Computed properties of Hf3CrAl2C2 (P3m1)

Hf3CrAl2C2 was built from Ti3CrAl2C2 (P3m1) by replacing Ti by Hf.

We optimised the atoms and lattice with plane-wave r2SCAN in VASP, keeping the symmetry. For comparison we relaxed it with the machine-learned potential SevenNet-0.

Computing times, on virtual CPUs of a shared AMD EPYC server
Method | k-points | One run
r2SCAN (VASP) | 15×15×3 | not given
r2SCAN (GPAW) | 15×15×3 | 3.7 min on 8 CPUs
rSCAN (VASP) | 15×15×3 | not given
SevenNet-0 | n/a | under 1 s on 1 CPU
PBEsol+DMFT (w2dynamics) | 12×12×2 | not given
One run is the wall time to compute the 8-atom cell from scratch, at fixed geometry with those k-points, plus any analysis of its bands, orbitals and charges, which differs between methods. DMFT's k-points and times are for primitive cells, which can have fewer atoms, and one run covers its bands and all the iterations of its loop.

The properties listed below are for a state with no moment on Cr. The formation energy's elemental references include diamond-cubic C. The density of states is a broadened average over interpolated bands, and can be 20% or more from the value at the Fermi level itself. A review of the runs doubts the volume per atom, density of states and formation energy from r2SCAN (VASP) and rSCAN (VASP), as a missing or small moment may come from starting with too little spin, or none. A review of the runs doubts the density of states, as the average over energy may be far from the value at the Fermi level itself, and can even change the other way.

Trigonal, P3m1 (No. 156), with a = 3.182 Å, c = 13.768 Å
C 1c (2/3, 1/3, 0.4293), 1c (2/3, 1/3, 0.9034)
Al 1a (0, 0, 0.6932), 1b (1/3, 2/3, 0.1668)
Hf 1a (0, 0, 0.9948), 1a (0, 0, 0.3382), 1b (1/3, 2/3, 0.5230)
Cr 1b (1/3, 2/3, 0.8369)

At 0 K, SevenNet-0 finds no imaginary vibration in a supercell of 32 atoms.

Property | r2SCAN | SevenNet-0
Formation energy (eV/atom) | −0.552 | −0.565
Volume per atom (Å³) | 15.09 | 15.21
Bulk modulus (GPa) | n/a | 133
Density of states at E_F (states/eV per atom) | 0.42 | n/a

It has no band gap in r2SCAN, and the states at the Fermi level are mainly Cr d and Hf d. Dynamical mean-field theory (PBEsol+DMFT in w2dynamics; U = 4.5 eV and J = 0.7 eV on Cr d) describes the paramagnet at 600 K. Such results depend on U and J. The paramagnet is a Fermi liquid. It has a mass enhancement of 1.4 and no large unscreened d moment.